Relaxed structures: KAlS2

In KAlS2, every Al atom was replaced by Sc, Ga or In. Each began in the structure of KAlS2, and the atoms and the lattice relaxed within its symmetry.

KAlS2 (C2), relaxed in PBEsol (VASP):
{"group": "C2", "cell": {"a": 11.938, "b": 7.021, "c": 5.812, "beta": 102.54}, "sites": [["Al", "2a", 0, 0.5891, 0], ["Al", "2b", 0, 0.5911, 0.5], ["K", "4c", 0.1676, 0.9946, 0.2907], ["S", "4c", 0.1019, 0.7708, 0.7956], ["S", "4c", 0.1097, 0.4272, 0.3006]]}

KAlS2 (C2), relaxed in HSE06 (VASP):
{"group": "C2", "cell": {"a": 12.183, "b": 7.147, "c": 5.836, "beta": 103.57}, "sites": [["Al", "2a", 0, 0.5881, 0], ["Al", "2b", 0, 0.5902, 0.5], ["K", "4c", 0.1669, 0.0001, 0.2909], ["S", "4c", 0.0995, 0.7653, 0.799], ["S", "4c", 0.1061, 0.4283, 0.3038]]}

KScS2 (C2), relaxed in PBEsol (VASP):
{"group": "C2", "cell": {"a": 12.707, "b": 6.923, "c": 6.524, "beta": 106.6}, "sites": [["K", "4c", 0.1822, 0.0029, 0.259], ["S", "4c", 0.101, 0.7721, 0.8155], ["S", "4c", 0.1162, 0.4239, 0.3246], ["Sc", "2a", 0, 0.5722, 0], ["Sc", "2b", 0, 0.5957, 0.5]]}

KGaS2 (C2), relaxed in PBEsol (VASP):
{"group": "C2", "cell": {"a": 11.821, "b": 7.003, "c": 5.973, "beta": 103.87}, "sites": [["Ga", "2a", 0, 0.5896, 0], ["Ga", "2b", 0, 0.5909, 0.5], ["K", "4c", 0.1644, 0.9929, 0.2854], ["S", "4c", 0.1042, 0.7714, 0.7999], ["S", "4c", 0.112, 0.4283, 0.3049]]}

KGaS2 (C2), relaxed in HSE06 (VASP):
{"group": "C2", "cell": {"a": 12.115, "b": 7.157, "c": 6.006, "beta": 105.02}, "sites": [["Ga", "2a", 0, 0.5877, 0], ["Ga", "2b", 0, 0.5898, 0.5], ["K", "4c", 0.1646, 0.0001, 0.284], ["S", "4c", 0.1013, 0.7658, 0.8037], ["S", "4c", 0.1082, 0.4282, 0.3086]]}

KInS2 (C2), relaxed in PBEsol (VASP):
{"group": "C2", "cell": {"a": 12.039, "b": 7.271, "c": 6.553, "beta": 108.57}, "sites": [["In", "2a", 0, 0.5785, 0], ["In", "2b", 0, 0.5911, 0.5], ["K", "4c", 0.1646, 0.0065, 0.2591], ["S", "4c", 0.1103, 0.7738, 0.8195], ["S", "4c", 0.1215, 0.4178, 0.3266]]}

KScS2 (C2), held on the lattice of KAlS2, relaxed in r2SCAN (VASP):
{"group": "C2", "cell": {"a": 12.116, "b": 7.021, "c": 5.817, "beta": 102.29}, "sites": [["K", "4c", 0.1662, 0.9915, 0.2944], ["S", "4c", 0.1046, 0.7933, 0.798], ["S", "4c", 0.1238, 0.4129, 0.3088], ["Sc", "2a", 0, 0.5806, 0], ["Sc", "2b", 0, 0.5896, 0.5]]}

KScS2 (C2), held on the lattice of KAlS2, relaxed in PBEsol (VASP):
{"group": "C2", "cell": {"a": 11.938, "b": 7.021, "c": 5.812, "beta": 102.54}, "sites": [["K", "4c", 0.1635, 0.9933, 0.2923], ["S", "4c", 0.1049, 0.7915, 0.7983], ["S", "4c", 0.1262, 0.4142, 0.3096], ["Sc", "2a", 0, 0.5795, 0], ["Sc", "2b", 0, 0.5881, 0.5]]}

KScS2 (C2), held on the lattice of KAlS2, relaxed in HSE06 (VASP):
{"group": "C2", "cell": {"a": 12.186, "b": 7.146, "c": 5.836, "beta": 103.55}, "sites": [["K", "4c", 0.1618, 0.9972, 0.297], ["S", "4c", 0.1043, 0.7879, 0.8039], ["S", "4c", 0.1218, 0.4131, 0.3146], ["Sc", "2a", 0, 0.5793, 0], ["Sc", "2b", 0, 0.5899, 0.5]]}
